Ga2Al4Sb3As3 (Pmm2)

Ga2Al4Sb3As3 was derived from Ga2Al4P3As3 (Pmm2; itself made from AlAs by substitution) by replacing P by Sb.

r2SCAN: meta-GGA DFT (our DFT code), gave the structure
HSE06: hybrid DFT (VASP), at the r2SCAN geometry
PBEsol: plane-wave DFT (our DFT code), relaxed for itself

Computing times, on virtual CPUs of a shared AMD EPYC server
Method | k-points | One run
r2SCAN (our DFT code) | 6×6×2 | 1.8 min on 1 CPU
r2SCAN (VASP) | 6×6×2 | not given
PBEsol (our DFT code) | 6×6×2 | 61 s on 1 CPU
revTPSS (VASP) | 6×6×2 | not given
TASK (VASP) | 6×6×2 | not given
DD-RSH-CAM (VASP) | 3×3×1 | not given
HSE06 (VASP) | 8×8×2 | not given
One run is the wall time to compute the 12-atom cell from scratch, at fixed geometry with those k-points, plus any analysis of its bands, orbitals and charges, which differs between methods. HSE06 (VASP) takes its exact exchange from every second k-point along each axis. One run of DD-RSH-CAM (VASP) leaves out the run for its permittivity.

Spin-orbit coupling is left out of the properties listed below, though the crystal holds Sb. The hardness isn't simulated, but is estimated as 0.151 times the shear modulus, by Teter's empirical rule. In tests on known covalent crystals, that was typically within 20% of the measured hardness, and at times 50% off. It leaves out the hardening of real samples by alloying, dopants and other defects.

The crystal is orthorhombic (Pmm2). Its primitive cell in extended XYZ format, in Å:
12
Lattice="4.1921 0 0 0 4.1914 0 0 0 17.7517" pbc="T T T"
Al 0 0 17.566
Al 0 0 5.718
Al 2.096 2.096 8.912
Al 0 0 12.107
Sb 2.096 0 1.408
Sb 2.096 0 7.316
Sb 0 2.096 10.51
Ga 2.096 2.096 2.981
Ga 2.096 2.096 14.836
As 0 2.096 4.36
As 2.096 0 13.465
As 0 2.096 16.208

Property | Method and value
Band gap (eV) | r2SCAN gives 0.90, HSE06 gives 1.26, PBEsol gives 0.54
Formation energy (eV/atom) | r2SCAN gives −0.366, PBEsol gives −0.214
Volume per atom (Å³) | r2SCAN gives 25.99, PBEsol gives 25.82
Bulk modulus (GPa) | PBEsol gives 61
Vickers hardness estimate (GPa) | PBEsol gives 5.1
Harmonic-mean electron mass (m_e) | r2SCAN gives 0.166, PBEsol gives 0.147

In r2SCAN the gap is indirect; the valence edge is mainly Sb p and As p.

At 0 K, PBEsol finds no imaginary vibration at the zone centre.